Crystal record: Cd2SnPbAs2Sb2 (P1)

This crystal was built from CdSnAsSb (Cc) by replacing 50% of the Sn by Pb in an ordered pattern.

How was it computed?
VASP relaxed the cell in r2SCAN, with PBE PAW potentials (As, Cd, Sn_d, Sb, Pb_d), a 450 eV cutoff, Gaussian smearing of 0.1 eV. A copy was also relaxed with PBEsol (VASP), the machine-learned potential PET-OMat-S and SG4 (VASP).

Computing times, on virtual CPUs of a shared Intel Xeon server
Method | k-points | One run
r2SCAN (VASP) | 7×7×7 | not given
r2SCAN (GPAW) | 7×7×7 | 13 min on 8 CPUs
PBEsol (VASP) | 7×7×7 | not given
SG4 (VASP) | 7×7×7 | not given
r2SCAN+rVV10 (VASP) | 7×7×7 | not given
HSE06 (VASP) | 6×6×6 | not given
PET-OMat-S | n/a | under 1 s on 1 CPU
One run is the wall time to compute the 8-atom cell from scratch, at fixed geometry with those k-points, plus any analysis of its bands, orbitals and charges, which differs between methods. HSE06 (VASP) takes its exact exchange from every second k-point along each axis.

SG4 is a GGA for solids, built on the semiclassical atom's expansion to fourth order. The density of states is a broadened average over interpolated bands, and can be 20% or more from the value at the Fermi level itself.

Where are the atoms?
The crystal is triclinic, P1 (No. 1), with a = 6.394 Å, b = 6.398 Å, c = 7.736 Å, α = 114.1°, β = 113.9°, γ = 90.0°. Its sites are As (0.482, 0.237, 0.756), (0.232, 0.490, 0.245); Cd (0.862, 0.140, 0.000), (0.139, 0.863, 0.500); Pb (0.594, 0.362, 0.500); Sn (0.361, 0.592, 0.000); Sb (0.741, 0.976, 0.244), (0.995, 0.747, 0.755).

What does the calculation predict?
Property | Method and value
Formation energy (eV/atom) | r2SCAN gives −0.084, PBEsol gives 0.034, PET-OMat-S gives −0.008, SG4 gives 0.078
Volume per atom (Å³) | r2SCAN gives 32.36, PBEsol gives 31.76, PET-OMat-S gives 33.61, SG4 gives 31.63
Bulk modulus (GPa) | PET-OMat-S gives 39
Density of states within 0.4 eV of E_F (states/eV per atom) | r2SCAN gives 0.09, PBEsol gives 0.13, SG4 gives 0.13

It has no band gap in r2SCAN, and the states at the Fermi level are mainly Sb p and As p.

What is known of its stability?
At 0 K, PET-OMat-S finds no imaginary vibration in a supercell of 64 atoms.